Crystal record: HfTaNi (Amm2)

The starting structure is that of ZrVFe (Amm2), with Fe replaced by Ni, Zr replaced by Hf, and V replaced by Ta.

VASP relaxed the atoms and the lattice in PBE, with PBE PAW potentials (Ni_pv, Hf_pv, Ta_pv), a 520 eV cutoff, Gaussian smearing of 0.1 eV and 3×6×6 k-points along the computed cell's own vectors. The spins are collinear and spin–orbit coupling is left out, so no moment has an orbital part. An atom's moment is the part within a sphere round it, so the atoms' moments needn't add up to the cell's.

Computing times, on virtual CPUs of a shared server
Method | k-points | Work | Runs | Total CPU time
PBE (VASP) | 3×6×6 | 1 cell of 12 atoms, relaxed | 5 | 6.9 h
A total includes any relaxation, mostly from another method's geometry, and further runs for band edges, spin states, other properties or references, whose cells and meshes can differ.

The PBE formation energy is against the pure elements, each relaxed by the same method, and has no fitted corrections. In a test on known compounds, such values lay typically 0.05 eV per atom from measured enthalpies, and over 0.18 in one case of ten. It doesn't show whether the crystal is stable against other compounds.

The crystal is orthorhombic (Amm2). Its 12-atom cell in JSON:
{"lattice_angstrom": [[8.4904, 0.0, 0.0], [0.0, 2.675, 4.4949], [0.0, -2.675, 4.4949]], "species": ["Ni", "Ni", "Ni", "Ni", "Hf", "Hf", "Hf", "Hf", "Ta", "Ta", "Ta", "Ta"], "fractional": [[0.5, 0.1724, 0.1724], [0.5, 0.1753, 0.6455], [0.5, 0.6455, 0.1753], [0.0, 0.8414, 0.8414], [0.3199, 0.6594, 0.6594], [0.1978, 0.3324, 0.3324], [0.8022, 0.3324, 0.3324], [0.6801, 0.6594, 0.6594], [0.0, 0.8408, 0.353], [0.0, 0.353, 0.8408], [0.266, 0.994, 0.994], [0.734, 0.994, 0.994]]}

Spin moments in μB, in the same order of atoms:
PBE: 0.00 0.00 0.00 0.00 0.00 0.00 0.00 0.00 0.00 0.00 0.00 0.00

Net spin moment of the 12-atom cell: PBE gives 0.00 μB
Formation energy: PBE gives −0.212 eV/atom
Volume: PBE gives 17.01 Å³ per atom

In PBE the state given has no atom with a moment of 0.1 μB or more, and no gap or one of under 0.1 eV. Its spins started with sizes of 1.5 μB on Ni. The crystal was first relaxed from a start with parallel spins, and two other patterns of signs were then tried at that geometry. Both ended with much the same moments as the first. An order that wasn't tried may lie lower. The relaxation kept the symmetry of the atoms and their starting spins. Any distortions of under 0.02 Å were then averaged out.